Relaxed structures: Cs3TaO8

In Cs3TaO8, one O atom in 16 (site 1 of 2) was replaced by N, F or Cl. All runs used one cell of 24 atoms, in which the atoms and the lattice relaxed.

Cs3TaO8 (I-42m), relaxed in r2SCAN (VASP):
{"group": "I-42m", "cell": {"a": 7.442, "c": 8.291}, "sites": [["Cs", "2b", 0, 0, 0.5], ["Cs", "4d", 0, 0.5, 0.25], ["O", "8i", 0.1295, 0.1295, 0.178], ["O", "8i", 0.1957, 0.1957, 0.017], ["Ta", "2a", 0, 0, 0]]}

N substituting for O (site 1 of 2) in Cs3TaO8 (I-42m), 1 in 16, spin-polarized, relaxed in r2SCAN (VASP):
24
Lattice="-7.4625 -0.0192 0.0195 -0.0192 -7.4625 0.0195 -0.0218 -0.0218 8.3141" pbc="T T T"
Ta -0.007 -0.007 0.009
O -1.465 -1.465 0.145
O -6.032 -6.032 0.195
O -6.53 -6.53 1.527
O -0.974 -0.974 1.481
Cs -3.749 -7.438 2.142
Cs -7.438 -3.749 2.142
O -2.727 -4.691 2.671
O -4.691 -2.727 2.671
O -2.28 -5.194 4.019
O -5.194 -2.28 4.019
Ta -3.711 -3.711 4.137
Cs -7.48 -7.48 4.209
O -5.194 -5.194 4.199
O -2.266 -2.266 4.37
N -4.821 -4.821 5.474
O -2.797 -2.797 5.679
Cs -0.085 -3.734 6.354
Cs -3.734 -0.085 6.354
O -1.007 -6.524 6.865
O -6.524 -1.007 6.865
O -1.507 -6.036 8.199
O -6.036 -1.507 8.199
Cs -3.794 -3.794 8.314

N substituting for O (site 1 of 2) in Cs3TaO8 (I-42m), 1 in 16, spin-polarized, relaxed in PBEsol (VASP):
24
Lattice="-7.3996 -0.0356 0.0184 -0.0356 -7.3996 0.0184 -0.0208 -0.0208 8.224" pbc="T T T"
Ta -0.009 -0.009 0.005
O -5.99 -5.99 0.202
O -1.465 -1.465 0.153
O -6.487 -6.487 1.524
O -0.975 -0.975 1.479
Cs -3.737 -7.387 2.134
Cs -7.387 -3.737 2.134
O -2.712 -4.669 2.614
O -4.669 -2.712 2.614
O -2.26 -5.168 3.951
O -5.168 -2.26 3.951
Ta -3.68 -3.68 4.088
Cs -7.445 -7.445 4.159
O -5.17 -5.17 4.183
O -2.239 -2.239 4.321
N -4.774 -4.774 5.436
O -2.761 -2.761 5.625
Cs -0.081 -3.709 6.318
Cs -3.709 -0.081 6.318
O -1.021 -6.465 6.766
O -6.465 -1.021 6.766
O -1.521 -5.975 8.088
O -5.975 -1.521 8.088
Cs -3.772 -3.772 8.213

F substituting for O (site 1 of 2) in Cs3TaO8 (I-42m), 1 in 16, spin-polarized, relaxed in r2SCAN (VASP):
24
Lattice="-7.4415 -0.2734 -0.0715 -0.2734 -7.4415 -0.0715 0.0809 0.0809 8.5738" pbc="T T T"
O -6.261 -6.261 -0.058
O -1.469 -1.469 0.046
Cs -3.717 -3.717 0.209
O -6.77 -6.77 1.265
O -0.977 -0.977 1.384
Cs -3.991 -7.55 2.092
Cs -7.55 -3.991 2.092
O -2.863 -4.82 2.867
O -4.82 -2.863 2.867
O -5.487 -5.487 3.986
Cs -7.604 -7.604 4.081
O -2.551 -5.412 4.211
Ta -4.223 -4.223 4.205
O -5.412 -2.551 4.211
O -2.049 -2.049 4.283
O -2.752 -2.752 5.185
F -4.407 -4.407 6.207
Cs -3.929 -7.452 6.462
Cs -7.452 -3.929 6.462
O -1.157 -6.396 6.948
O -6.396 -1.157 6.948
O -1.651 -5.912 8.287
O -5.912 -1.651 8.287
Ta 0.076 0.076 8.497

F substituting for O (site 1 of 2) in Cs3TaO8 (I-42m), 1 in 16, spin-polarized, relaxed in PBEsol (VASP):
24
Lattice="-7.3712 -0.279 -0.0708 -0.279 -7.3712 -0.0708 0.0798 0.0798 8.5256" pbc="T T T"
O -6.211 -6.211 -0.014
O -1.476 -1.476 0.002
Cs -3.68 -3.68 0.227
O -6.734 -6.734 1.286
O -1.007 -1.007 1.346
Cs -3.976 -7.479 2.116
Cs -7.479 -3.976 2.116
O -2.839 -4.79 2.831
O -4.79 -2.839 2.831
O -5.449 -5.449 3.995
Cs -7.541 -7.541 4.089
O -2.504 -5.361 4.164
Ta -4.177 -4.177 4.185
O -5.361 -2.504 4.164
O -2.027 -2.027 4.228
O -2.72 -2.72 5.15
F -4.352 -4.352 6.187
Cs -3.893 -7.371 6.457
Cs -7.371 -3.893 6.457
O -1.151 -6.318 6.889
O -6.318 -1.151 6.889
O -1.658 -5.847 8.216
O -5.847 -1.658 8.216
Ta 0.067 0.067 8.44

Cl substituting for O (site 1 of 2) in Cs3TaO8 (I-42m), 1 in 16, spin-polarized, relaxed in r2SCAN (VASP):
24
Lattice="-7.281 -0.0884 0.0233 -0.0884 -7.281 0.0233 -0.0234 -0.0234 9.5347" pbc="T T T"
Ta -0.153 -0.153 0.007
O -6.139 -6.139 0.679
Cs -3.539 -3.539 0.79
O -1.377 -1.377 1.044
O -6.84 -6.84 1.823
Cs -3.911 -7.278 2.457
Cs -7.278 -3.911 2.457
O -2.705 -4.699 3.365
O -4.699 -2.705 3.365
O -1.861 -1.861 3.916
O -5.218 -5.218 4.748
O -2.274 -5.124 4.732
Ta -3.949 -3.949 4.731
O -5.124 -2.274 4.732
O -2.298 -2.298 5.111
Cs -7.305 -7.305 5.17
Cl -3.818 -3.818 7.173
Cs -0.128 -3.559 7.244
Cs -3.559 -0.128 7.244
O -0.99 -6.253 8.122
O -6.253 -0.99 8.122
O -1.599 -1.599 9.099
O -1.707 -5.99 9.422
O -5.99 -1.707 9.422

Cl substituting for O (site 1 of 2) in Cs3TaO8 (I-42m), 1 in 16, spin-polarized, relaxed in PBEsol (VASP):
24
Lattice="-7.2156 -0.1057 0.046 -0.1057 -7.2156 0.046 -0.0529 -0.0529 9.4811" pbc="T T T"
Ta -0.148 -0.148 0.009
O -6.096 -6.096 0.758
Cs -3.512 -3.512 0.791
O -1.381 -1.381 1.028
O -6.802 -6.802 1.88
Cs -3.91 -7.24 2.503
Cs -7.24 -3.91 2.503
O -2.699 -4.688 3.341
O -4.688 -2.699 3.341
O -1.859 -1.859 3.951
O -5.214 -5.214 4.732
O -2.262 -5.109 4.694
Ta -3.94 -3.94 4.711
O -5.109 -2.262 4.694
O -2.315 -2.315 5.133
Cs -7.267 -7.267 5.21
Cl -3.827 -3.827 7.144
Cs -0.154 -3.527 7.233
Cs -3.527 -0.154 7.233
O -1.015 -6.196 8.097
O -6.196 -1.015 8.097
O -1.621 -1.621 9.036
O -1.75 -5.957 9.379
O -5.957 -1.75 9.379
